Relaxed structures: Co4GeSi3

A uniaxial stress strained Co4GeSi3 along [010]. Positive strain is tensile. Indices refer to the conventional cell of the ordered crystal (P21). The atoms and the rest of the lattice relaxed, so that the only stress is the imposed one.

Co4GeSi3 (P21), +1.2% uniaxial strain along [010], relaxed in r2SCAN (VASP):
{"group": "P2_1", "cell": {"a": 5.266, "b": 6.07, "c": 5.888, "beta": 90.01}, "sites": [["Co", "2a", 0.2403, 0.7033, 0.8667], ["Co", "2a", 0.246, 0.6977, 0.3822], ["Co", "2a", 0.2471, 0.3017, 0.1334], ["Co", "2a", 0.2505, 0.2956, 0.6175], ["Ge", "2a", 0.4426, 0.9395, 0.1244], ["Si", "2a", 0.0593, 0.0649, 0.8731], ["Si", "2a", 0.0595, 0.0557, 0.3772], ["Si", "2a", 0.4377, 0.9417, 0.6245]]}

Co4GeSi3 (P21), +1.2% uniaxial strain along [010], relaxed in PBEsol (Quantum ESPRESSO):
{"group": "P2_1", "cell": {"a": 5.275, "b": 6.026, "c": 5.874, "beta": 90.0}, "sites": [["Co", "2a", 0.2393, 0.7018, 0.8662], ["Co", "2a", 0.2452, 0.6965, 0.3826], ["Co", "2a", 0.2478, 0.3032, 0.1341], ["Co", "2a", 0.2514, 0.297, 0.617], ["Ge", "2a", 0.4434, 0.9385, 0.1242], ["Si", "2a", 0.0585, 0.0661, 0.8734], ["Si", "2a", 0.0592, 0.0553, 0.3771], ["Si", "2a", 0.4385, 0.9417, 0.6246]]}

Co4GeSi3 (P21), +2.4% uniaxial strain along [010], relaxed in r2SCAN (VASP):
{"group": "P2_1", "cell": {"a": 5.255, "b": 6.142, "c": 5.852, "beta": 90.01}, "sites": [["Co", "2a", 0.2411, 0.7046, 0.8674], ["Co", "2a", 0.2466, 0.3004, 0.1328], ["Co", "2a", 0.2469, 0.6987, 0.3816], ["Co", "2a", 0.2498, 0.2942, 0.618], ["Ge", "2a", 0.4434, 0.9412, 0.1246], ["Si", "2a", 0.0583, 0.0551, 0.3771], ["Si", "2a", 0.0584, 0.0635, 0.8731], ["Si", "2a", 0.4385, 0.9423, 0.6245]]}

Co4GeSi3 (P21), +2.4% uniaxial strain along [010], relaxed in PBEsol (Quantum ESPRESSO):
{"group": "P2_1", "cell": {"a": 5.264, "b": 6.097, "c": 5.836, "beta": 90.0}, "sites": [["Co", "2a", 0.2401, 0.7031, 0.8672], ["Co", "2a", 0.2461, 0.6975, 0.3817], ["Co", "2a", 0.2473, 0.302, 0.1332], ["Co", "2a", 0.2505, 0.2957, 0.6177], ["Ge", "2a", 0.4442, 0.9405, 0.1244], ["Si", "2a", 0.0577, 0.0643, 0.8734], ["Si", "2a", 0.0579, 0.0548, 0.377], ["Si", "2a", 0.4394, 0.9422, 0.6245]]}

Co4GeSi3 (P21), +3.6% uniaxial strain along [010], relaxed in r2SCAN (VASP):
{"group": "P2_1", "cell": {"a": 5.242, "b": 6.214, "c": 5.821, "beta": 90.01}, "sites": [["Co", "2a", 0.2419, 0.7061, 0.868], ["Co", "2a", 0.246, 0.2992, 0.1324], ["Co", "2a", 0.2477, 0.6998, 0.3812], ["Co", "2a", 0.249, 0.2928, 0.6182], ["Ge", "2a", 0.4444, 0.9426, 0.1249], ["Si", "2a", 0.057, 0.0545, 0.377], ["Si", "2a", 0.0574, 0.0623, 0.8731], ["Si", "2a", 0.4393, 0.9428, 0.6245]]}

Co4GeSi3 (P21), +3.6% uniaxial strain along [010], relaxed in PBEsol (Quantum ESPRESSO):
{"group": "P2_1", "cell": {"a": 5.251, "b": 6.168, "c": 5.803, "beta": 90.01}, "sites": [["Co", "2a", 0.241, 0.7046, 0.868], ["Co", "2a", 0.2467, 0.3006, 0.1325], ["Co", "2a", 0.2471, 0.6985, 0.381], ["Co", "2a", 0.2497, 0.2943, 0.6183], ["Ge", "2a", 0.4451, 0.9423, 0.1246], ["Si", "2a", 0.0566, 0.0543, 0.3769], ["Si", "2a", 0.0568, 0.0628, 0.8734], ["Si", "2a", 0.4403, 0.9426, 0.6245]]}

Co4GeSi3 (P21), +3.6% uniaxial strain along [010], other dimensions held, relaxed in r2SCAN (VASP):
{"group": "P2_1", "cell": {"a": 5.275, "b": 6.214, "c": 5.927, "beta": 90.01}, "sites": [["Co", "2a", 0.2419, 0.7062, 0.8671], ["Co", "2a", 0.2459, 0.299, 0.1332], ["Co", "2a", 0.2475, 0.6999, 0.3818], ["Co", "2a", 0.2491, 0.2927, 0.6177], ["Ge", "2a", 0.4442, 0.9408, 0.1247], ["Si", "2a", 0.0574, 0.0556, 0.3771], ["Si", "2a", 0.0578, 0.0639, 0.873], ["Si", "2a", 0.4391, 0.9419, 0.6243]]}

Co4GeSi3 (P21), +3.6% uniaxial strain along [010], other dimensions held, relaxed in PBEsol (Quantum ESPRESSO):
{"group": "P2_1", "cell": {"a": 5.282, "b": 6.168, "c": 5.919, "beta": 90.0}, "sites": [["Co", "2a", 0.2409, 0.7047, 0.8666], ["Co", "2a", 0.2466, 0.6986, 0.3822], ["Co", "2a", 0.2467, 0.3006, 0.1339], ["Co", "2a", 0.25, 0.2942, 0.6171], ["Ge", "2a", 0.4451, 0.9396, 0.1244], ["Si", "2a", 0.0568, 0.0651, 0.8733], ["Si", "2a", 0.0571, 0.0553, 0.377], ["Si", "2a", 0.44, 0.9418, 0.6244]]}
